Crystal record: HfNbAu (P4/nmm)

The starting structure is a calculated one from the Alexandria database (agm001044040).

How was it computed?
The geometry is from r2SCAN (VASP, 450 eV cutoff) under symmetry constraints. Single-point runs followed with the hybrid HSE06 (VASP). Values from PBEsol (VASP) and the machine-learned potential SevenNet-0 follow a separate relaxation.

Computing times, on virtual CPUs of a shared AMD EPYC server
Method | k-points | One run
r2SCAN (VASP) | 11×11×4 | not given
r2SCAN (GPAW) | 11×11×4 | 2.4 min on 8 CPUs
PBEsol (VASP) | 11×11×4 | not given
MS0 (VASP) | 11×11×4 | not given
HSE06 (VASP) | 10×10×4 | not given
SevenNet-0 | n/a | under 1 s on 1 CPU
PBEsol+DMFT (w2dynamics) | 10×10×4 | not given
One run is the wall time to compute the 6-atom cell from scratch, at fixed geometry with those k-points, plus any analysis of its bands, orbitals and charges, which differs between methods. HSE06 (VASP) takes its exact exchange from every second k-point along each axis. DMFT's k-points and times are for primitive cells, which can have fewer atoms, and one run covers its bands and all the iterations of its loop.

HSE06 tends to make a metal's bands too wide and its moments too large, so a GGA is often nearer to measurement. The density of states is a broadened average over interpolated bands, and can be 20% or more from the value at the Fermi level itself.

Where are the atoms?
The crystal is tetragonal (P4/nmm). Its primitive cell in extended XYZ format, in Å:
6
Lattice="3.4522 0 0 0 3.4522 0 0 0 9.4587" pbc="T T T"
Nb 1.726 0 5.442
Nb 0 1.726 4.016
Hf 1.726 0 2.259
Hf 0 1.726 7.2
Au 1.726 0 8.647
Au 0 1.726 0.812

What is known of its stability?
At 0 K, PBEsol finds no imaginary vibration at the zone centre, though SevenNet-0 finds almost no stiffness against one strain.

What does the calculation predict?
Property | Method and value
Formation energy (eV/atom) | r2SCAN gives −0.396, PBEsol gives −0.384, SevenNet-0 gives −0.375
Volume per atom (Å³) | r2SCAN gives 18.79, PBEsol gives 18.29, SevenNet-0 gives 19.12
Bulk modulus (GPa) | PBEsol gives 167
Density of states at E_F (states/eV per atom) | r2SCAN gives 0.74, HSE06 gives 0.57, PBEsol gives 0.78
Shear modulus (GPa) | PBEsol gives 61
Debye temperature from elasticity (K) | PBEsol gives 263
Highest phonon at Γ (cm⁻¹) | PBEsol gives 228, SevenNet-0 gives 149

It has no band gap in r2SCAN, and the states at the Fermi level are mainly Nb d and Hf d. It has none in HSE06 either. Dynamical mean-field theory (PBEsol+DMFT in w2dynamics; U = 3 eV and J = 0.48 eV on Nb d) describes the paramagnet at 600 K. Such results depend on U and J. The paramagnet is a Fermi liquid. It has a mass enhancement of 1.1 and no large unscreened d moment.